Mo12SnPb3 (Fm-3)

Mo12SnPb3 was derived from Mo3Sn (Pm-3n) by replacing 75% of the Sn by Pb in an ordered pattern.

The geometry is from r2SCAN (VASP, 450 eV cutoff) under symmetry constraints. Values from PBEsol (Quantum ESPRESSO) and the machine-learned potential PET-OMat-S follow a separate relaxation.

Computing times, on virtual CPUs of a shared AMD EPYC server
Method | k-points | One run
r2SCAN (VASP) | 6×6×6 | not given
r2SCAN (GPAW) | 6×6×6 | 23 min on 8 CPUs
PBEsol (Quantum ESPRESSO) | 6×6×6 | not given
PET-OMat-S | n/a | under 1 s on 1 CPU
PBEsol+DMFT (w2dynamics) | 6×6×6 | not given
One run is the wall time to compute the 16-atom cell from scratch, at fixed geometry with those k-points, plus any analysis of its bands, orbitals and charges, which differs between methods. DMFT's k-points and times are for primitive cells, which can have fewer atoms, and one run covers its bands and all the iterations of its loop.

The density of states is a broadened average over interpolated bands, and can be 20% or more from the value at the Fermi level itself.

Property | Method and value
Formation energy (eV/atom) | r2SCAN gives 0.330, PBEsol gives 0.297, PET-OMat-S gives 0.365
Volume per atom (Å³) | r2SCAN gives 17.00, PBEsol gives 16.61, PET-OMat-S gives 17.13
Bulk modulus (GPa) | PET-OMat-S gives 193
Density of states within 0.4 eV of E_F (states/eV per atom) | r2SCAN gives 0.59, PBEsol gives 0.61

It has no band gap in r2SCAN, and the states at the Fermi level are mainly Mo d. Dynamical mean-field theory (PBEsol+DMFT in w2dynamics; U = 3.2 eV and J = 0.53 eV on Mo d) describes the paramagnet at 600 K. Such results depend on U and J. The paramagnet is a Fermi liquid. It has a mass enhancement of 1.1 and no large unscreened d moment.

At 0 K, PET-OMat-S finds no imaginary vibration at the zone centre. In r2SCAN it is unstable against its elements.

The crystal is cubic (Fm-3). Its primitive cell in POSCAR format:
Mo12SnPb3
1.0
5.1423 0 5.1423
0 5.1423 5.1423
-5.1423 0 5.1423
Mo Sn Pb
12 1 3
Direct
0.3719 0 0.1239
0.8761 0 0.6281
0.6281 0 0.8761
0.1239 0 0.3719
0.8761 0.752 0.3719
0.3719 0.752 0.8761
0.1239 0.248 0.6281
0.6281 0.248 0.1239
0.1239 0.5042 0.1239
0.6281 0.4958 0.6281
0.8761 0.4958 0.8761
0.3719 0.5042 0.3719
0 0 0
0.5 0 0.5
0.25 0.5 0.75
0.75 0.5 0.25